Relaxed structures: Ti2Ir2Co2GaAl

One point defect at a time was put into Ti2Ir2Co2GaAl: Co-on-Ti antisite (site 1 of 2); Co-on-Ti antisite (site 2 of 2); Al-on-Ga antisite. The perfect cell has 32 atoms. Its lattice was held, and the atoms relaxed.

Ti2Ir2Co2GaAl (P-4m2), spin-polarized, relaxed in PBEsol:
{"group": "P-4m2", "cell": {"a": 4.205, "c": 5.97}, "sites": [["Al", "1d", 0, 0, 0.5], ["Co", "2g", 0, 0.5, 0.2499], ["Ga", "1b", 0.5, 0.5, 0], ["Ir", "2g", 0, 0.5, 0.7467], ["Ti", "1a", 0, 0, 0], ["Ti", "1c", 0.5, 0.5, 0.5]]}

A neutral Co-on-Ti antisite (site 1 of 2) in Ti2Ir2Co2GaAl (P-4m2), 32-atom cell, spin-polarized, relaxed in PBEsol:
{"group": "I-4m2", "cell": {"a": 8.409, "c": 11.94}, "sites": [["Al", "2c", 0, 0.5, 0.25], ["Al", "2d", 0, 0.5, 0.75], ["Al", "4e", 0, 0, 0.2471], ["Co", "2a", 0, 0, 0], ["Co", "8i", 0, 0.2469, 0.624], ["Co", "8i", 0, 0.2483, 0.1234], ["Ga", "8g", 0.2492, 0.2492, 0], ["Ir", "8i", 0, 0.2479, 0.8754], ["Ir", "8i", 0, 0.2491, 0.3732], ["Ti", "2b", 0, 0, 0.5], ["Ti", "4f", 0, 0.5, 0.5001], ["Ti", "8h", 0.2491, 0.2509, 0.75]]}

A neutral Co-on-Ti antisite (site 2 of 2) in Ti2Ir2Co2GaAl (P-4m2), 32-atom cell, spin-polarized, relaxed in PBEsol:
{"group": "I-4m2", "cell": {"a": 8.409, "c": 11.94}, "sites": [["Al", "8h", 0.2477, 0.2523, 0.25], ["Co", "2c", 0, 0.5, 0.25], ["Co", "8i", 0, 0.2519, 0.8735], ["Co", "8i", 0, 0.2526, 0.3744], ["Ga", "2a", 0, 0, 0], ["Ga", "2b", 0, 0, 0.5], ["Ga", "4f", 0, 0.5, 0.5001], ["Ir", "8i", 0, 0.2499, 0.6272], ["Ir", "8i", 0, 0.254, 0.1276], ["Ti", "2d", 0, 0.5, 0.75], ["Ti", "4e", 0, 0, 0.2487], ["Ti", "8g", 0.2495, 0.2495, 0]]}

A neutral Al-on-Ga antisite in Ti2Ir2Co2GaAl (P-4m2), 32-atom cell, spin-polarized, relaxed in PBEsol:
{"group": "I-4m2", "cell": {"a": 8.409, "c": 11.94}, "sites": [["Al", "2d", 0, 0.5, 0.75], ["Al", "8g", 0.2499, 0.2499, 0], ["Co", "8i", 0, 0.2492, 0.1246], ["Co", "8i", 0, 0.2507, 0.6255], ["Ga", "2c", 0, 0.5, 0.25], ["Ga", "4e", 0, 0, 0.2499], ["Ir", "8i", 0, 0.2498, 0.3767], ["Ir", "8i", 0, 0.2517, 0.8757], ["Ti", "2a", 0, 0, 0], ["Ti", "2b", 0, 0, 0.5], ["Ti", "4f", 0, 0.5, 0.0004], ["Ti", "8h", 0.2496, 0.2504, 0.25]]}
